Crystal record: Sc4MoIr3 (I4/mmm)

Sc4MoIr3 was modelled from Zr4MoIr3 (I4/mmm) by replacing Zr by Hf, then replacing Hf by Sc.

Method
PBEsol: plane-wave DFT (our DFT code), gave the structure
HSE06: hybrid DFT (our DFT code), relaxed for itself
PET-OMat-S: machine-learned potential, relaxed for itself
r2SCAN: meta-GGA DFT (our DFT code), relaxed for itself

Computing times, on virtual CPUs of a shared AMD EPYC server
Method | k-points | One run
PBEsol (our DFT code) | 9×9×9 | 72 s on 1 CPU
r2SCAN (our DFT code) | 9×9×9 | 69 s on 1 CPU
MS1 (VASP) | 9×9×9 | not given
HSE06 (our DFT code) | 7×7×7 | 75 s on 12 CPUs
PET-OMat-S | n/a | under 1 s on 1 CPU
PBEsol+DMFT (w2dynamics) | 8×8×8 | not given
One run is the wall time to compute the 8-atom cell from scratch, at fixed geometry with those k-points, plus any analysis of its bands, orbitals and charges, which differs between methods. DMFT's k-points and times are for primitive cells, which can have fewer atoms, and one run covers its bands and all the iterations of its loop.

HSE06 tends to make a metal's bands too wide and its moments too large, so a GGA is often nearer to measurement. The density of states is a broadened average over interpolated bands, and can be 20% or more from the value at the Fermi level itself. Bulk Sc4MoIr3 was computed with parallel spins. At its relaxed geometry under PBEsol, one antiparallel start ends within 15 meV per magnetic atom, so the true order is left open.

Structure
The crystal is tetragonal, I4/mmm (No. 139), with a = 4.506 Å, c = 12.962 Å. Its sites are Sc 8g (0, 1/2, 0.1262); Mo 2a (0, 0, 0); Ir 2b (0, 0, 1/2), 4e (0, 0, 0.2485).

Stability
At 0 K, PBEsol finds no imaginary vibration at the zone centre, though r2SCAN finds a vibration that is very soft or unstable.

Properties
Formation energy (eV/atom): PBEsol gives −0.633, PET-OMat-S gives −0.654
Spin moment per atom (μB): PBEsol gives 0.09, HSE06 gives 0.33, r2SCAN gives 0.24
Volume per atom (Å³): PBEsol gives 16.45, PET-OMat-S gives 17.16
Bulk modulus (GPa): PBEsol gives 161, PET-OMat-S gives 144
Density of states at E_F (states/eV per atom): PBEsol gives 0.97, HSE06 gives 0.41, r2SCAN gives 0.65
Shear modulus (GPa): PBEsol gives 63, PET-OMat-S gives 54
Debye temperature from elasticity (K): PBEsol gives 318, PET-OMat-S gives 297

It has no band gap in PBEsol, and the states at the Fermi level are mainly Mo d and Sc d. It has none in HSE06 either. With 12×12×12 k-points in place of 9×9×9, PBEsol gives a spin moment per atom of 0.12 μB. Dynamical mean-field theory (PBEsol+DMFT in w2dynamics; U = 3.2 eV and J = 0.53 eV on Mo d) describes the paramagnet at 600 K. Such results depend on U and J. The paramagnet is a Fermi liquid. It has a mass enhancement of 1.3 and unscreened d moments of up to 0.7 μB.